Relaxed structures: Ru4GeSi3

Biaxial strain was applied to Ru4GeSi3 in the (11-20) plane. Positive strain is tensile. Indices refer to the conventional cell of the ordered crystal (R3). On the cubic axes of the simpler crystal in which Si and Ge aren't told apart, (11-20) is of the type {110}. The atoms and the rest of the lattice relaxed, so that the only stress is the imposed one.

Ru4GeSi3 (R3), +1.2% biaxial strain in the (11-20) plane, relaxed in PBEsol:
8
Lattice="3.3945 0.0003 3.2984 0.0553 -4.7824 -0.0004 3.397 -0.0002 -3.3009" pbc="T T T"
Si 3.43 -1.586 -2.239
Ru 2.624 -4.189 -1.638
Ru 5.117 -0.626 -0.808
Ge 4.525 -3.162 -0.005
Ru 2.524 -1.769 -0.009
Si 1.73 -4.004 0.569
Si 3.995 -0.785 1.666
Ru 3.443 -3.009 2.452

Ru4GeSi3 (R3), +2.4% biaxial strain in the (11-20) plane, relaxed in PBEsol:
8
Lattice="3.4328 0.0007 3.2691 0.0559 -4.8391 -0.001 3.4393 -0.0006 -3.2758" pbc="T T T"
Si 3.478 -1.589 -2.226
Ru 2.645 -4.25 -1.62
Ru 5.183 -0.631 -0.808
Ge 4.58 -3.203 -0.009
Ru 2.564 -1.803 -0.018
Si 1.743 -4.038 0.567
Si 4.041 -0.802 1.648
Ru 3.478 -3.04 2.435

Ru4GeSi3 (R3), +3.6% biaxial strain in the (11-20) plane, relaxed in PBEsol:
8
Lattice="3.4705 0.0011 3.2408 0.0566 -4.8959 -0.0017 3.482 -0.001 -3.2527" pbc="T T T"
Si 3.527 -1.592 -2.216
Ru 2.667 -4.312 -1.603
Ru 5.25 -0.637 -0.81
Ge 4.635 -3.245 -0.013
Ru 2.603 -1.837 -0.027
Si 1.756 -4.071 0.565
Si 4.086 -0.819 1.63
Ru 3.512 -3.071 2.419

Ru4GeSi3 (R3), +3.6% biaxial strain in the (11-20) plane, other dimensions held, relaxed in PBEsol:
8
Lattice="3.4763 0.0001 3.3281 0.0566 -4.8959 0 3.4763 0.0001 -3.3281" pbc="T T T"
Si 3.516 -1.602 -2.246
Ru 2.65 -4.319 -1.645
Ru 5.241 -0.619 -0.844
Ge 4.644 -3.249 -0.001
Ru 2.619 -1.842 -0.012
Si 1.765 -4.078 0.566
Si 4.078 -0.82 1.678
Ru 3.524 -3.054 2.505
